MgSiNi3 (Pm-3m)

MgSiNi3 was derived from MgCNi3 (Pm-3m) by replacing C by Si.

The geometry is from PBE (VASP, 520 eV cutoff) under symmetry constraints. Values from the machine-learned potential SevenNet-l3i5 follow a separate relaxation.

Computing times, on virtual CPUs of a shared server
Method | k-points | One run
PBE (VASP) | 9×9×9 | 22 s on 1 CPU
revTPSS (VASP) | 9×9×9 | 2.3 min on 1 CPU
SevenNet-l3i5 | n/a | under 1 s on 1 CPU
One run is the wall time to compute the 5-atom cell from scratch, at fixed geometry with those k-points, plus any analysis of its bands, orbitals and charges, which differs between methods.

A machine-learned potential finds that this structure, once disturbed, distorts and gains at least 343 meV per atom. The properties listed below are for a state with no moment on Ni. The plasma energy is the unscreened one, from the bands' slopes on the Fermi surface, which was sampled on a fine grid of its own, and not on the k-mesh. It is not the plasmon's energy, which is shifted by transitions between bands. Among metals that have been measured, Drude fits to optical data mostly come within 10% of such values for simple and noble metals. They are up to about 40% lower for transition metals and their compounds, and lower still for strongly correlated ones. The product ρλ of resistivity and mean free path follows from the Fermi surface alone, which was sampled on a fine grid of its own, and not on the k-mesh. It assumes one mean free path λ for all electrons, and gives neither ρ nor λ by itself. The smaller it is, the less resistivity a thin film's or wire's surfaces add. As a guide to real films it is rough: among metals that have been measured, fits to resistivity against thickness match it for some, and are larger for most, at times tenfold.

data_MgSiNi3
_symmetry_space_group_name_H-M 'Pm-3m'
_symmetry_Int_Tables_number 221
_cell_length_a 4.232
_cell_length_b 4.232
_cell_length_c 4.232
_cell_angle_alpha 90
_cell_angle_beta 90
_cell_angle_gamma 90
loop_
_atom_site_label
_atom_site_fract_x
_atom_site_fract_y
_atom_site_fract_z
Si1 0.5 0.5 0.5
Mg1 0 0 0
Ni1 0 0.5 0.5

Property | Method and value
Formation energy (eV/atom) | PBE gives 0.036, SevenNet-l3i5 gives −0.049
Volume per atom (Å³) | PBE gives 15.16, SevenNet-l3i5 gives 14.13
Drude plasma energy (mean over directions), in eV | PBE gives 3.69
Resistivity times mean free path, ρλ (mean over directions), in 10⁻¹⁶ Ω m² | PBE gives 15.0

It has no band gap in PBE, and the states at the Fermi level are mainly Ni d.

At 0 K, PBE finds it unstable, with imaginary vibration at the zone centre (down to 150i cm⁻¹). In PBE it is unstable against its elements.